Relaxed structures: In5Al2PAs6

In In5Al2PAs6, every P atom was replaced by N or Sb. Each began in the structure of In5Al2PAs6, and the atoms and the lattice relaxed within its symmetry.

In5Al2PAs6 (Imm2), relaxed in PBE (CP2K):
{"group": "Imm2", "cell": {"a": 4.269, "b": 4.27, "c": 42.299}, "sites": [["Al", "2b", 0, 0.5, 0.0327], ["Al", "2b", 0, 0.5, 0.4681], ["As", "2a", 0, 0, 0.0004], ["As", "2a", 0, 0, 0.14], ["As", "2a", 0, 0, 0.2854], ["As", "2a", 0, 0, 0.4364], ["As", "2a", 0, 0, 0.5645], ["As", "2a", 0, 0, 0.8607], ["In", "2b", 0, 0.5, 0.1776], ["In", "2b", 0, 0.5, 0.323], ["In", "2b", 0, 0.5, 0.6025], ["In", "2b", 0, 0.5, 0.7478], ["In", "2b", 0, 0.5, 0.8983], ["P", "2a", 0, 0, 0.7127]]}

In5Al2NAs6 (Imm2), relaxed in PBE (CP2K):
{"group": "Imm2", "cell": {"a": 4.185, "b": 4.188, "c": 41.177}, "sites": [["Al", "2a", 0, 0, 0.0361], ["Al", "2a", 0, 0, 0.4682], ["As", "2b", 0, 0.5, 0.0021], ["As", "2b", 0, 0.5, 0.1483], ["As", "2b", 0, 0.5, 0.2771], ["As", "2b", 0, 0.5, 0.4349], ["As", "2b", 0, 0.5, 0.5694], ["As", "2b", 0, 0.5, 0.8557], ["In", "2a", 0, 0, 0.1875], ["In", "2a", 0, 0, 0.3161], ["In", "2a", 0, 0, 0.6092], ["In", "2a", 0, 0, 0.7378], ["In", "2a", 0, 0, 0.895], ["N", "2b", 0, 0.5, 0.7127]]}

In5Al2SbAs6 (Imm2), relaxed in PBE (CP2K):
{"group": "Imm2", "cell": {"a": 4.338, "b": 4.34, "c": 42.987}, "sites": [["Al", "2a", 0, 0, 0.0319], ["Al", "2a", 0, 0, 0.4696], ["As", "2b", 0, 0.5, 0.0008], ["As", "2b", 0, 0.5, 0.136], ["As", "2b", 0, 0.5, 0.4389], ["As", "2b", 0, 0.5, 0.5626], ["As", "2b", 0, 0.5, 0.7091], ["As", "2b", 0, 0.5, 0.8655], ["In", "2a", 0, 0, 0.1724], ["In", "2a", 0, 0, 0.3289], ["In", "2a", 0, 0, 0.5995], ["In", "2a", 0, 0, 0.7456], ["In", "2a", 0, 0, 0.902], ["Sb", "2b", 0, 0.5, 0.2873]]}
